Crystal record: RuSi2Al6 (P-62m)

RuSi2Al6 was built from RuGa2Al6 (P-62m) by replacing Ga by Si.

We optimised the atoms and lattice with plane-wave r2SCAN in our DFT code, keeping the symmetry. For comparison we relaxed it with the hybrid HSE06 (our DFT code), PBEsol (our DFT code) and the machine-learned potential PET-OMat-S.

Computing times, on virtual CPUs of a shared AMD EPYC server
Method | k-points | One run
r2SCAN (our DFT code) | 6×6×11 | 48 s on 1 CPU
r2SCAN (VASP) | 6×6×11 | not given
PBEsol (our DFT code) | 6×6×11 | 28 s on 1 CPU
r2SCAN+SOC (our DFT code) | 6×6×11 | 93 s on 1 CPU
TM (VASP) | 6×6×11 | not given
HSE06 (our DFT code) | 6×6×10 | 74 s on 4 CPUs
HSEsol (our DFT code) | 6×6×10 | 78 s on 4 CPUs
PET-OMat-S | n/a | under 1 s on 1 CPU
PBEsol+DMFT (w2dynamics) | 12×8×8 | not given
One run is the wall time to compute the 9-atom cell from scratch, at fixed geometry with those k-points, plus any analysis of its bands, orbitals and charges, which differs between methods. DMFT's k-points and times are for primitive cells, which can have fewer atoms, and one run covers its bands and all the iterations of its loop.

HSE06 tends to make a metal's bands too wide and its moments too large, so a GGA is often nearer to measurement. The density of states is a broadened average over interpolated bands, and can be 20% or more from the value at the Fermi level itself.

The crystal is hexagonal (P-62m). Its primitive cell in POSCAR format:
RuSi2Al6
1.0
6.7292 0 0
-3.3646 5.8277 0
0 0 3.62
Al Si Ru
6 2 1
Direct
0 0.6194 0
0.6194 0 0
0.3806 0.3806 0
0 0.2593 0.5
0.2593 0 0.5
0.7407 0.7407 0.5
0.6667 0.3333 0.5
0.3333 0.6667 0.5
0 0 0

At 0 K, PBEsol finds an imaginary vibration in a supercell of 144 atoms, which may only come from too few k-points.

Formation energy (eV/atom): r2SCAN gives −0.170, HSE06 gives −0.241, PBEsol gives −0.209, PET-OMat-S gives −0.166
Volume per atom (Å³): r2SCAN gives 15.77, HSE06 gives 15.80, PBEsol gives 15.73, PET-OMat-S gives 15.99
Bulk modulus (GPa): PBEsol gives 107, PET-OMat-S gives 96
Density of states at E_F (states/eV per atom): r2SCAN gives 0.29, HSE06 gives 0.24, PBEsol gives 0.30
Shear modulus (GPa): PBEsol gives 59, PET-OMat-S gives 29
Debye temperature from elasticity (K): PBEsol gives 525, PET-OMat-S gives 370
Highest phonon at Γ (cm⁻¹): PBEsol gives 359, PET-OMat-S gives 352

It has no band gap in r2SCAN. It has none in HSE06 or HSEsol either. Dynamical mean-field theory (PBEsol+DMFT in w2dynamics; U = 4.7 eV and J = 0.62 eV on Ru d) describes the paramagnet at 600 K. Such results depend on U and J. The paramagnet is a Fermi liquid. It has a mass enhancement of 1.0 and no large unscreened d moment.